Magnetic moments of Li2Co3NbO8 (P63mc)

The starting structure is Materials Project mp-757558.

VASP relaxed the atoms and the lattice in PBE+U, with PBE PAW potentials (Li_sv, O, Co, Nb_pv), a 520 eV cutoff, Gaussian smearing of 0.05 eV, U = 3.32 eV on Co d and 5×5×3 k-points along the computed cell's own vectors. r2SCAN was run once at that geometry, with no U, from the same starting spins. The spins are collinear and spin–orbit coupling is left out, so no moment has an orbital part. An atom's moment is the part within a sphere round it, so the atoms' moments needn't add up to the cell's.

Computing times, on virtual CPUs of a shared server
Method | k-points | Work | Runs | Total CPU time
PBE+U (VASP) | 5×5×3 | 1 cell of 28 atoms, relaxed | 19 | 34 h
r2SCAN (VASP) | 5×5×3 | 1 cell of 28 atoms, fixed geometry | 1 | 32 min
A total includes any relaxation, mostly from another method's geometry, and further runs for band edges, spin states, other properties or references, whose cells and meshes can differ.

The PBE+U formation energy is against the pure elements, each relaxed by the same method but with no U on Co. It includes the fitted corrections of Wang et al. (2021) that the Materials Project uses: −0.687 eV for each O and −1.638 eV for each Co. In a test on known compounds, such values lay typically 0.05 eV per atom from measured enthalpies, and over 0.18 in one case of ten. It doesn't show whether the crystal is stable against other compounds.

The crystal is hexagonal (P63mc). Its 28-atom cell in POSCAR format:
Li2Co3NbO8
1.0
5.7586 0 0
-2.8793 4.9871 0
0 0 9.4109
Li O Co Nb
4 16 6 2
Direct
0.6667 0.3333 0.3979
0 0 0.496
0 0 0.996
0.3333 0.6667 0.8979
0.8362 0.6725 0.0989
0.5183 0.4817 0.8342
0.6667 0.3333 0.6123
0 0 0.8086
0 0 0.3086
0.3275 0.1638 0.0989
0.9633 0.4817 0.8342
0.5183 0.0367 0.8342
0.1638 0.8362 0.5989
0.8362 0.1638 0.0989
0.4817 0.9633 0.3342
0.0367 0.5183 0.3342
0.3333 0.6667 0.1123
0.6725 0.8362 0.5989
0.4817 0.5183 0.3342
0.1638 0.3275 0.5989
0.8302 0.6603 0.7158
0.3397 0.1698 0.7158
0.8302 0.1698 0.7158
0.1698 0.8302 0.2158
0.6603 0.8302 0.2158
0.1698 0.3397 0.2158
0.6667 0.3333 0.9959
0.3333 0.6667 0.4959

Spin moments in μB, in the same order of atoms:
PBE+U: 0.00 0.00 0.00 0.00 0.00 0.00 0.00 0.00 0.00 0.00 0.00 0.00 0.00 0.00 0.00 0.00 0.00 0.00 0.00 0.00 0.00 0.00 0.00 0.00 0.00 0.00 0.00 0.00
r2SCAN: 0.00 0.00 0.00 0.00 0.00 0.00 0.00 0.00 0.00 0.00 0.00 0.00 0.00 0.00 0.00 0.00 0.00 0.00 0.00 0.00 0.00 0.00 0.00 0.00 0.00 0.00 0.00 0.00

Net spin moment of the 28-atom cell: PBE+U gives 0.00 μB, r2SCAN gives 0.00 μB
Formation energy: PBE+U gives −1.992 eV/atom
Volume: PBE+U gives 9.65 Å³ per atom

In PBE+U the state given has no atom with a moment of 0.1 μB or more, and a gap at the computed k-points. Its spins started with sizes of 0.6 μB on Co and 0.6 μB on Nb. The crystal was first relaxed from a start with parallel spins, and two other patterns of signs were then tried at that geometry. Both ended with much the same moments as the first. An order that wasn't tried may lie lower. The same was done from high starting moments on Co, which ended 60 meV per atom higher, with up to 3.0 μB on Co. The relaxation kept the symmetry of the atoms and their starting spins. Any distortions of under 0.02 Å were then averaged out.